Relaxed structures: Ca2Pd3AgAs4

In Ca2Pd3AgAs4, one Ag atom in 4 was replaced by Mg, Cd or Au. All runs used one cell of 40 atoms, in which the atoms and the lattice relaxed.

Ca2Pd3AgAs4 (P-4m2), relaxed in r2SCAN (our DFT code):
{"group": "P-4m2", "cell": {"a": 4.343, "c": 10.385}, "sites": [["Ag", "1b", 0.5, 0.5, 0], ["As", "1c", 0.5, 0.5, 0.5], ["As", "1d", 0, 0, 0.5], ["As", "2g", 0, 0.5, 0.8568], ["Ca", "2g", 0, 0.5, 0.2512], ["Pd", "1a", 0, 0, 0], ["Pd", "2g", 0, 0.5, 0.622]]}

Ca2Pd3AgAs4 (P-4m2), relaxed in PBEsol (our DFT code):
{"group": "P-4m2", "cell": {"a": 4.299, "c": 10.33}, "sites": [["Ag", "1b", 0.5, 0.5, 0], ["As", "1c", 0.5, 0.5, 0.5], ["As", "1d", 0, 0, 0.5], ["As", "2g", 0, 0.5, 0.8584], ["Ca", "2g", 0, 0.5, 0.2502], ["Pd", "1a", 0, 0, 0], ["Pd", "2g", 0, 0.5, 0.6242]]}

Ca2Pd3AgAs4 (P-4m2), relaxed in SG4 (VASP):
{"group": "P-4m2", "cell": {"a": 4.291, "c": 10.346}, "sites": [["Ag", "1b", 0.5, 0.5, 0], ["As", "1c", 0.5, 0.5, 0.5], ["As", "1d", 0, 0, 0.5], ["As", "2g", 0, 0.5, 0.8582], ["Ca", "2g", 0, 0.5, 0.2509], ["Pd", "1a", 0, 0, 0], ["Pd", "2g", 0, 0.5, 0.6244]]}

Ca2Pd3AgAs4 (P-4m2), relaxed in HSE06 (our DFT code):
{"group": "P-4m2", "cell": {"a": 4.322, "c": 10.444}, "sites": [["Ag", "1b", 0.5, 0.5, 0], ["As", "1c", 0.5, 0.5, 0.5], ["As", "1d", 0, 0, 0.5], ["As", "2g", 0, 0.5, 0.8567], ["Ca", "2g", 0, 0.5, 0.2492], ["Pd", "1a", 0, 0, 0], ["Pd", "2g", 0, 0.5, 0.623]]}

Ca2Pd3AgAs4 (P-4m2), relaxed in HISS (our DFT code):
{"group": "P-4m2", "cell": {"a": 4.304, "c": 10.473}, "sites": [["Ag", "1b", 0.5, 0.5, 0], ["As", "1c", 0.5, 0.5, 0.5], ["As", "1d", 0, 0, 0.5], ["As", "2g", 0, 0.5, 0.8564], ["Ca", "2g", 0, 0.5, 0.2477], ["Pd", "1a", 0, 0, 0], ["Pd", "2g", 0, 0.5, 0.6233]]}

Mg substituting for Ag in Ca2Pd3AgAs4 (P-4m2), 1 in 4, relaxed in r2SCAN (our DFT code):
{"group": "I-4m2", "cell": {"a": 8.653, "c": 20.961}, "sites": [["Ag", "2b", 0, 0, 0.5], ["Ag", "4f", 0, 0.5, 0.0001], ["As", "2c", 0, 0.5, 0.25], ["As", "2d", 0, 0.5, 0.75], ["As", "4e", 0, 0, 0.2516], ["As", "8h", 0.2491, 0.2509, 0.75], ["As", "8i", 0, 0.2483, 0.0729], ["As", "8i", 0, 0.2499, 0.5712], ["Ca", "8i", 0, 0.2515, 0.375], ["Ca", "8i", 0, 0.2537, 0.8718], ["Mg", "2a", 0, 0, 0], ["Pd", "8g", 0.2467, 0.2467, 0], ["Pd", "8i", 0, 0.2486, 0.1899], ["Pd", "8i", 0, 0.2501, 0.6877]]}

Mg substituting for Ag in Ca2Pd3AgAs4 (P-4m2), 1 in 4, relaxed in PBEsol (our DFT code):
{"group": "I-4m2", "cell": {"a": 8.563, "c": 20.879}, "sites": [["Ag", "2b", 0, 0, 0.5], ["Ag", "4f", 0, 0.5, 0.0001], ["As", "2c", 0, 0.5, 0.25], ["As", "2d", 0, 0.5, 0.75], ["As", "4e", 0, 0, 0.2517], ["As", "8h", 0.2489, 0.2511, 0.75], ["As", "8i", 0, 0.25, 0.5704], ["As", "8i", 0, 0.2504, 0.0726], ["Ca", "8i", 0, 0.2513, 0.3755], ["Ca", "8i", 0, 0.2533, 0.8725], ["Mg", "2a", 0, 0, 0], ["Pd", "8g", 0.247, 0.247, 0], ["Pd", "8i", 0, 0.2488, 0.1889], ["Pd", "8i", 0, 0.2503, 0.6865]]}

Mg substituting for Ag in Ca2Pd3AgAs4 (P-4m2), 1 in 4, relaxed in SG4 (VASP):
{"group": "I-4m2", "cell": {"a": 8.549, "c": 20.903}, "sites": [["Ag", "2b", 0, 0, 0.5], ["Ag", "4f", 0, 0.5, 0], ["As", "2c", 0, 0.5, 0.25], ["As", "2d", 0, 0.5, 0.75], ["As", "4e", 0, 0, 0.2516], ["As", "8h", 0.2489, 0.2511, 0.75], ["As", "8i", 0, 0.25, 0.5705], ["As", "8i", 0, 0.2505, 0.0725], ["Ca", "8i", 0, 0.2512, 0.3751], ["Ca", "8i", 0, 0.2529, 0.8724], ["Mg", "2a", 0, 0, 0], ["Pd", "8g", 0.2474, 0.2474, 0], ["Pd", "8i", 0, 0.2488, 0.1887], ["Pd", "8i", 0, 0.2503, 0.6864]]}

Mg substituting for Ag in Ca2Pd3AgAs4 (P-4m2), 1 in 4, relaxed in HSE06 (our DFT code):
{"group": "I-4m2", "cell": {"a": 8.594, "c": 21.146}, "sites": [["Ag", "2b", 0, 0, 0.5], ["Ag", "4f", 0, 0.5, 0.0003], ["As", "2c", 0, 0.5, 0.25], ["As", "2d", 0, 0.5, 0.75], ["As", "4e", 0, 0, 0.252], ["As", "8h", 0.2488, 0.2512, 0.75], ["As", "8i", 0, 0.2484, 0.0732], ["As", "8i", 0, 0.2498, 0.571], ["Ca", "8i", 0, 0.2518, 0.3763], ["Ca", "8i", 0, 0.2528, 0.8733], ["Mg", "2a", 0, 0, 0], ["Pd", "8g", 0.2469, 0.2469, 0], ["Pd", "8i", 0, 0.2482, 0.1894], ["Pd", "8i", 0, 0.2504, 0.6867]]}

Cd substituting for Ag in Ca2Pd3AgAs4 (P-4m2), 1 in 4, relaxed in r2SCAN (our DFT code):
{"group": "I-4m2", "cell": {"a": 8.686, "c": 20.899}, "sites": [["Ag", "2b", 0, 0, 0.5], ["Ag", "4f", 0, 0.5, 0.5011], ["As", "2c", 0, 0.5, 0.25], ["As", "2d", 0, 0.5, 0.75], ["As", "4e", 0, 0, 0.2512], ["As", "8h", 0.2493, 0.2507, 0.75], ["As", "8i", 0, 0.2497, 0.5717], ["As", "8i", 0, 0.2539, 0.0732], ["Ca", "8i", 0, 0.2493, 0.3743], ["Ca", "8i", 0, 0.2529, 0.8721], ["Cd", "2a", 0, 0, 0], ["Pd", "8g", 0.2491, 0.2491, 0.5], ["Pd", "8i", 0, 0.2487, 0.1901], ["Pd", "8i", 0, 0.2503, 0.6885]]}

Cd substituting for Ag in Ca2Pd3AgAs4 (P-4m2), 1 in 4, relaxed in PBEsol (our DFT code):
{"group": "I-4m2", "cell": {"a": 8.595, "c": 20.801}, "sites": [["Ag", "2b", 0, 0, 0.5], ["Ag", "4f", 0, 0.5, 0.5011], ["As", "2c", 0, 0.5, 0.25], ["As", "2d", 0, 0.5, 0.75], ["As", "4e", 0, 0, 0.2512], ["As", "8h", 0.2492, 0.2508, 0.75], ["As", "8i", 0, 0.2496, 0.5709], ["As", "8i", 0, 0.255, 0.0725], ["Ca", "8i", 0, 0.2491, 0.3748], ["Ca", "8i", 0, 0.2525, 0.8729], ["Cd", "2a", 0, 0, 0], ["Pd", "8g", 0.2495, 0.2495, 0.5], ["Pd", "8i", 0, 0.2489, 0.1889], ["Pd", "8i", 0, 0.2504, 0.6874]]}

Cd substituting for Ag in Ca2Pd3AgAs4 (P-4m2), 1 in 4, relaxed in SG4 (VASP):
{"group": "I-4m2", "cell": {"a": 8.581, "c": 20.83}, "sites": [["Ag", "2b", 0, 0, 0.5], ["Ag", "4f", 0, 0.5, 0.5012], ["As", "2c", 0, 0.5, 0.25], ["As", "2d", 0, 0.5, 0.75], ["As", "4e", 0, 0, 0.2511], ["As", "8h", 0.2492, 0.2508, 0.75], ["As", "8i", 0, 0.2496, 0.5709], ["As", "8i", 0, 0.2554, 0.0726], ["Ca", "8i", 0, 0.2491, 0.3745], ["Ca", "8i", 0, 0.2522, 0.8727], ["Cd", "2a", 0, 0, 0], ["Pd", "8g", 0.2493, 0.2493, 0.5], ["Pd", "8i", 0, 0.249, 0.1888], ["Pd", "8i", 0, 0.2504, 0.6873]]}

Cd substituting for Ag in Ca2Pd3AgAs4 (P-4m2), 1 in 4, relaxed in HSE06 (our DFT code):
{"group": "I-4m2", "cell": {"a": 8.634, "c": 21.054}, "sites": [["Ag", "2b", 0, 0, 0.5], ["Ag", "4f", 0, 0.5, 0.5008], ["As", "2c", 0, 0.5, 0.25], ["As", "2d", 0, 0.5, 0.75], ["As", "4e", 0, 0, 0.2515], ["As", "8h", 0.2491, 0.2509, 0.75], ["As", "8i", 0, 0.2497, 0.5716], ["As", "8i", 0, 0.2537, 0.0734], ["Ca", "8i", 0, 0.2494, 0.3754], ["Ca", "8i", 0, 0.2526, 0.8733], ["Cd", "2a", 0, 0, 0], ["Pd", "8g", 0.2494, 0.2494, 0.5], ["Pd", "8i", 0, 0.2485, 0.1896], ["Pd", "8i", 0, 0.2505, 0.6877]]}

Au substituting for Ag in Ca2Pd3AgAs4 (P-4m2), 1 in 4, relaxed in r2SCAN (our DFT code):
{"group": "I-4m2", "cell": {"a": 8.703, "c": 20.694}, "sites": [["Ag", "2b", 0, 0, 0.5], ["Ag", "4f", 0, 0.5, 0.5004], ["As", "2c", 0, 0.5, 0.25], ["As", "2d", 0, 0.5, 0.75], ["As", "4e", 0, 0, 0.249], ["As", "8h", 0.249, 0.251, 0.25], ["As", "8i", 0, 0.2489, 0.0705], ["As", "8i", 0, 0.2498, 0.5722], ["Au", "2a", 0, 0, 0], ["Ca", "8i", 0, 0.2481, 0.374], ["Ca", "8i", 0, 0.2493, 0.8749], ["Pd", "8g", 0.2468, 0.2468, 0.5], ["Pd", "8i", 0, 0.2496, 0.6899], ["Pd", "8i", 0, 0.2503, 0.1882]]}

Au substituting for Ag in Ca2Pd3AgAs4 (P-4m2), 1 in 4, relaxed in PBEsol (our DFT code):
{"group": "I-4m2", "cell": {"a": 8.612, "c": 20.606}, "sites": [["Ag", "2b", 0, 0, 0.5], ["Ag", "4f", 0, 0.5, 0.5004], ["As", "2c", 0, 0.5, 0.25], ["As", "2d", 0, 0.5, 0.75], ["As", "4e", 0, 0, 0.2492], ["As", "8h", 0.2493, 0.2507, 0.25], ["As", "8i", 0, 0.2496, 0.0701], ["As", "8i", 0, 0.2498, 0.5713], ["Au", "2a", 0, 0, 0], ["Ca", "8i", 0, 0.2483, 0.3745], ["Ca", "8i", 0, 0.2495, 0.8753], ["Pd", "8g", 0.2476, 0.2476, 0.5], ["Pd", "8i", 0, 0.2497, 0.6886], ["Pd", "8i", 0, 0.2502, 0.1873]]}

Au substituting for Ag in Ca2Pd3AgAs4 (P-4m2), 1 in 4, relaxed in SG4 (VASP):
{"group": "I-4m2", "cell": {"a": 8.595, "c": 20.639}, "sites": [["Ag", "2b", 0, 0, 0.5], ["Ag", "4f", 0, 0.5, 0.5003], ["As", "2c", 0, 0.5, 0.25], ["As", "2d", 0, 0.5, 0.75], ["As", "4e", 0, 0, 0.2493], ["As", "8h", 0.2493, 0.2507, 0.25], ["As", "8i", 0, 0.2494, 0.0702], ["As", "8i", 0, 0.2498, 0.5713], ["Au", "2a", 0, 0, 0], ["Ca", "8i", 0, 0.2484, 0.3743], ["Ca", "8i", 0, 0.2496, 0.8749], ["Pd", "8g", 0.2479, 0.2479, 0.5], ["Pd", "8i", 0, 0.2497, 0.6885], ["Pd", "8i", 0, 0.2502, 0.1872]]}

Au substituting for Ag in Ca2Pd3AgAs4 (P-4m2), 1 in 4, relaxed in HSE06 (our DFT code):
{"group": "I-4m2", "cell": {"a": 8.656, "c": 20.822}, "sites": [["Ag", "2b", 0, 0, 0.5], ["Ag", "4f", 0, 0.5, 0.5004], ["As", "2c", 0, 0.5, 0.25], ["As", "2d", 0, 0.5, 0.75], ["As", "4e", 0, 0, 0.2488], ["As", "8h", 0.2488, 0.2512, 0.25], ["As", "8i", 0, 0.2484, 0.0705], ["As", "8i", 0, 0.2498, 0.5722], ["Au", "2a", 0, 0, 0], ["Ca", "8i", 0, 0.2478, 0.375], ["Ca", "8i", 0, 0.25, 0.8757], ["Pd", "8g", 0.2478, 0.2478, 0.5], ["Pd", "8i", 0, 0.2494, 0.6895], ["Pd", "8i", 0, 0.2504, 0.1874]]}

Au substituting for Ag in Ca2Pd3AgAs4 (P-4m2), 1 in 4, relaxed in HISS (our DFT code):
{"group": "I-4m2", "cell": {"a": 8.622, "c": 20.871}, "sites": [["Ag", "2b", 0, 0, 0.5], ["Ag", "4f", 0, 0.5, 0.5005], ["As", "2c", 0, 0.5, 0.25], ["As", "2d", 0, 0.5, 0.75], ["As", "4e", 0, 0, 0.2485], ["As", "8h", 0.2485, 0.2515, 0.25], ["As", "8i", 0, 0.2481, 0.0704], ["As", "8i", 0, 0.2498, 0.5725], ["Au", "2a", 0, 0, 0], ["Ca", "8i", 0, 0.2475, 0.3757], ["Ca", "8i", 0, 0.2504, 0.8763], ["Pd", "8g", 0.2479, 0.2479, 0.5], ["Pd", "8i", 0, 0.2491, 0.6896], ["Pd", "8i", 0, 0.2506, 0.187]]}
